Relaxed structures: CdSe

In CdSe, every Se atom was replaced by S or Te. Each began in the structure of CdSe, and the atoms and the lattice relaxed within its symmetry.

CdS (F-43m), held on the lattice of CdSe, relaxed in PBEsol (Quantum ESPRESSO):
{"group": "F-43m", "cell": {"a": 6.09}, "sites": [["Cd", "4a", 0, 0, 0], ["S", "4d", 0.25, 0.25, 0.75]]}

CdS (F-43m), held on the lattice of CdSe, relaxed in PBE+D3(BJ) (VASP):
{"group": "F-43m", "cell": {"a": 6.119}, "sites": [["Cd", "4a", 0, 0, 0], ["S", "4d", 0.25, 0.25, 0.75]]}
